Relaxed structures: AuInTe2

One point defect at a time was put into a sheet of AuInTe2: Te-on-In antisite; Au vacancy. The perfect cell has 32 atoms. Its lattice was held, and the atoms relaxed.

A sheet of AuInTe2, relaxed in HSE06:
32
Lattice="0 -14.5989 0 14.0147 7.2995 0 0 0 16.1913" pbc="T T F"
Te 2.039 -10.949 6.505
Te 4.969 -7.299 6.505
Te 11.976 -7.299 6.505
Te 2.039 -3.65 6.505
Te 9.046 -3.65 6.505
Te 4.969 0 6.505
Te 11.976 0 6.505
Te 9.046 3.65 6.505
Au 0 -10.949 8.096
In 3.504 -9.124 8.096
Au 0 -7.299 8.096
Au 7.007 -7.299 8.096
In 3.504 -5.475 8.096
In 10.511 -5.475 8.096
Au 0 -3.65 8.096
Au 7.007 -3.65 8.096
In 3.504 -1.825 8.096
In 10.511 -1.825 8.096
Au 0 0 8.096
Au 7.007 0 8.096
In 3.504 1.825 8.096
In 10.511 1.825 8.096
Au 7.007 3.65 8.096
In 10.511 5.475 8.096
Te 4.969 -10.949 9.686
Te 2.039 -7.299 9.686
Te 9.046 -7.299 9.686
Te 4.969 -3.65 9.686
Te 11.976 -3.65 9.686
Te 2.039 0 9.686
Te 9.046 0 9.686
Te 11.976 3.65 9.686

A sheet of AuInTe2, relaxed in PBEsol:
32
Lattice="0 -14.2274 0 13.7391 7.1137 0 0 0 16.1913" pbc="T T F"
Te 1.975 -10.671 6.458
Te 4.895 -7.114 6.458
Te 11.764 -7.114 6.458
Te 1.975 -3.557 6.458
Te 8.845 -3.557 6.458
Te 4.895 0 6.458
Te 11.764 0 6.458
Te 8.845 3.557 6.458
Au 0 -10.671 8.096
In 3.435 -8.892 8.096
Au 0 -7.114 8.096
Au 6.87 -7.114 8.096
In 3.435 -5.335 8.096
In 10.304 -5.335 8.096
Au 0 -3.557 8.096
Au 6.87 -3.557 8.096
In 3.435 -1.778 8.096
In 10.304 -1.778 8.096
Au 0 0 8.096
Au 6.87 0 8.096
In 3.435 1.778 8.096
In 10.304 1.778 8.096
Au 6.87 3.557 8.096
In 10.304 5.335 8.096
Te 4.895 -10.671 9.733
Te 1.975 -7.114 9.733
Te 8.845 -7.114 9.733
Te 4.895 -3.557 9.733
Te 11.764 -3.557 9.733
Te 1.975 0 9.733
Te 8.845 0 9.733
Te 11.764 3.557 9.733

A sheet of AuInTe2, relaxed in r2SCAN:
32
Lattice="0 -14.4099 0 13.8461 7.205 0 0 0 16.1913" pbc="T T F"
Te 1.999 -10.807 6.461
Te 4.924 -7.205 6.461
Te 11.847 -7.205 6.461
Te 1.999 -3.602 6.461
Te 8.922 -3.602 6.461
Te 4.924 0 6.461
Te 11.847 0 6.461
Te 8.922 3.602 6.461
Au 0 -10.807 8.096
In 3.462 -9.006 8.096
Au 0 -7.205 8.096
Au 6.923 -7.205 8.096
In 3.462 -5.404 8.096
In 10.385 -5.404 8.096
Au 0 -3.602 8.096
Au 6.923 -3.602 8.096
In 3.462 -1.801 8.096
In 10.385 -1.801 8.096
Au 0 0 8.096
Au 6.923 0 8.096
In 3.462 1.801 8.096
In 10.385 1.801 8.096
Au 6.923 3.602 8.096
In 10.385 5.404 8.096
Te 4.924 -10.807 9.73
Te 1.999 -7.205 9.73
Te 8.922 -7.205 9.73
Te 4.924 -3.602 9.73
Te 11.847 -3.602 9.73
Te 1.999 0 9.73
Te 8.922 0 9.73
Te 11.847 3.602 9.73

A neutral Te-on-In antisite in a sheet of AuInTe2, 32-atom cell, spin-polarized, relaxed in HSE06:
32
Lattice="0 -14.5989 0 14.0147 7.2995 0 0 0 16.1913" pbc="T T F"
Te 2.314 -10.74 6.204
Te 4.693 -0.209 6.204
Te 9.187 -3.859 6.351
Te 11.835 0.209 6.351
Te 5.121 -7.25 6.618
Te 1.886 -3.699 6.618
Te 12.23 -7.503 6.818
Te 8.792 3.853 6.818
Au 0.21 -10.757 7.714
Au 6.797 -0.192 7.714
In 10.511 -1.825 7.801
Au 7.13 -3.828 7.936
Au 13.892 0.178 7.936
In 3.504 -9.036 8.096
In 3.504 -5.475 8.096
In 10.737 -5.475 8.096
In 3.504 -1.913 8.096
Te 3.504 1.825 8.096
In 10.285 1.825 8.096
Au 7.13 -7.121 8.256
Au 13.892 3.472 8.256
In 10.511 5.475 8.39
Au 6.797 -10.757 8.478
Au 0.21 -0.192 8.478
Te 12.23 -3.446 9.373
Te 8.792 -0.204 9.373
Te 1.886 -7.25 9.573
Te 5.121 -3.699 9.573
Te 9.187 -7.091 9.84
Te 11.835 3.441 9.84
Te 4.693 -10.74 9.988
Te 2.314 -0.209 9.988

A neutral Te-on-In antisite in a sheet of AuInTe2, 32-atom cell, spin-polarized, relaxed in PBEsol:
32
Lattice="0 -14.2274 0 13.7391 7.1137 0 0 0 16.1913" pbc="T T F"
Te 2.344 -10.462 6.108
Te 4.525 -0.209 6.108
Te 9.058 -3.852 6.284
Te 11.551 0.295 6.284
Te 5.089 -7.063 6.614
Te 1.78 -3.608 6.614
Te 12.098 -7.419 6.841
Te 8.511 3.862 6.841
Au 0.298 -10.301 7.658
In 10.304 -1.778 7.726
Au 6.572 -0.37 7.658
Au 7.047 -3.817 7.909
Au 13.562 0.26 7.909
In 3.435 -8.813 8.096
In 3.435 -5.335 8.096
In 10.664 -5.335 8.096
In 3.435 -1.857 8.096
Te 3.435 1.778 8.096
In 9.944 1.778 8.096
Au 7.047 -6.853 8.282
Au 13.562 3.297 8.282
Au 6.572 -10.301 8.533
Au 0.298 -0.37 8.533
In 10.304 5.335 8.465
Te 12.098 -3.251 9.35
Te 8.511 -0.306 9.35
Te 1.78 -7.063 9.578
Te 5.089 -3.608 9.578
Te 9.058 -6.819 9.907
Te 11.551 3.262 9.907
Te 4.525 -10.462 10.083
Te 2.344 -0.209 10.083

A neutral Te-on-In antisite in a sheet of AuInTe2, 32-atom cell, spin-polarized, relaxed in r2SCAN:
32
Lattice="0 -14.4099 0 13.8461 7.205 0 0 0 16.1913" pbc="T T F"
Te 2.279 -10.582 6.156
Te 4.644 -0.225 6.156
Te 9.084 -3.829 6.307
Te 11.685 0.226 6.307
Te 5.089 -7.151 6.581
Te 1.834 -3.657 6.581
Te 12.115 -7.43 6.771
Te 8.654 3.827 6.771
Au 0.218 -10.562 7.716
Au 6.705 -0.245 7.716
In 10.385 -1.801 7.799
Au 7.062 -3.805 7.935
Au 13.707 0.203 7.935
In 3.462 -8.914 8.096
In 3.462 -5.404 8.096
In 10.644 -5.404 8.096
In 3.462 -1.894 8.096
Te 3.462 1.801 8.096
In 10.125 1.801 8.096
Au 7.062 -7.002 8.256
Au 13.707 3.4 8.256
In 10.385 5.404 8.393
Au 6.705 -10.562 8.475
Au 0.218 -0.245 8.475
Te 12.115 -3.377 9.42
Te 8.654 -0.225 9.42
Te 1.834 -7.151 9.611
Te 5.089 -3.657 9.611
Te 9.084 -6.979 9.884
Te 11.685 3.376 9.884
Te 4.644 -10.582 10.035
Te 2.279 -0.225 10.035

A neutral Au vacancy in a sheet of AuInTe2, 32-atom cell, spin-polarized, relaxed in HSE06:
31
Lattice="0 -14.5989 0 14.0147 7.2995 0 0 0 16.1913" pbc="T T F"
Te 4.777 0 6.216
Te 1.931 -10.688 6.361
Te 1.931 -3.911 6.361
Te 11.945 0 6.523
Te 5.208 -7.299 6.71
Te 9.175 -3.901 6.684
Te 9.175 3.901 6.684
Te 12.551 -7.299 7.197
In 3.239 -12.777 7.749
In 3.239 -1.822 7.749
Au 6.823 0 7.814
Au 0 -10.605 8.096
In 3.549 -9.13 8.094
Au 0 -7.299 8.096
In 3.549 -5.469 8.094
Au 0 -3.994 8.096
Au 7.007 -3.65 8.096
In 10.465 -1.831 8.097
In 10.465 1.831 8.097
Au 7.007 3.65 8.096
Au 7.192 -7.299 8.377
In 10.776 -5.477 8.442
In 10.776 5.477 8.442
Te 1.464 0 8.995
Te 4.84 -11.201 9.507
Te 4.84 -3.398 9.507
Te 8.807 0 9.481
Te 2.07 -7.299 9.668
Te 12.083 -3.389 9.83
Te 12.083 3.389 9.83
Te 9.237 -7.299 9.976

A neutral Au vacancy in a sheet of AuInTe2, 32-atom cell, spin-polarized, relaxed in PBEsol:
31
Lattice="0 -14.2274 0 13.7391 7.1137 0 0 0 16.1913" pbc="T T F"
Te 4.648 0 6.1
Te 1.871 -10.336 6.324
Te 1.871 -3.891 6.324
Te 11.718 0 6.473
Te 5.202 -7.114 6.725
Te 8.978 -3.877 6.65
Te 8.978 3.877 6.65
Te 12.354 -7.114 7.191
In 3.143 -12.448 7.707
In 3.143 -1.78 7.707
Au 6.623 0 7.756
Au 0 -10.134 8.096
In 3.521 -8.904 8.123
Au 0 -7.114 8.096
In 3.521 -5.324 8.123
Au 0 -4.093 8.096
Au 6.87 -3.557 8.096
In 10.218 -1.79 8.068
In 10.218 1.79 8.068
Au 6.87 3.557 8.096
Au 7.116 -7.114 8.435
In 10.596 -5.334 8.484
In 10.596 5.334 8.484
Te 1.385 0 9
Te 4.761 -10.99 9.541
Te 4.761 -3.237 9.541
Te 8.538 0 9.466
Te 2.021 -7.114 9.719
Te 11.868 -3.222 9.868
Te 11.868 3.222 9.868
Te 9.091 -7.114 10.091

A neutral Au vacancy in a sheet of AuInTe2, 32-atom cell, spin-polarized, relaxed in r2SCAN:
31
Lattice="0 -14.4099 0 13.8461 7.205 0 0 0 16.1913" pbc="T T F"
Te 4.722 0 6.154
Te 1.89 -10.522 6.319
Te 1.89 -3.888 6.319
Te 11.808 0 6.479
Te 9.055 -3.878 6.644
Te 9.055 3.878 6.644
Te 5.184 -7.205 6.679
Te 12.418 -7.205 7.156
In 3.189 -12.61 7.737
In 3.189 -1.8 7.737
Au 6.725 0 7.801
Au 0 -10.394 8.096
In 3.52 -9.014 8.1
Au 0 -7.205 8.096
In 3.52 -5.395 8.1
Au 0 -4.015 8.096
Au 6.923 -3.602 8.096
In 10.326 -1.809 8.091
In 10.326 1.809 8.091
Au 6.923 3.602 8.096
Au 7.121 -7.205 8.391
In 10.657 -5.405 8.454
In 10.657 5.405 8.454
Te 1.428 0 9.035
Te 4.791 -11.083 9.547
Te 4.791 -3.327 9.547
Te 8.662 0 9.512
Te 2.038 -7.205 9.712
Te 11.956 -3.317 9.872
Te 11.956 3.317 9.872
Te 9.124 -7.205 10.038
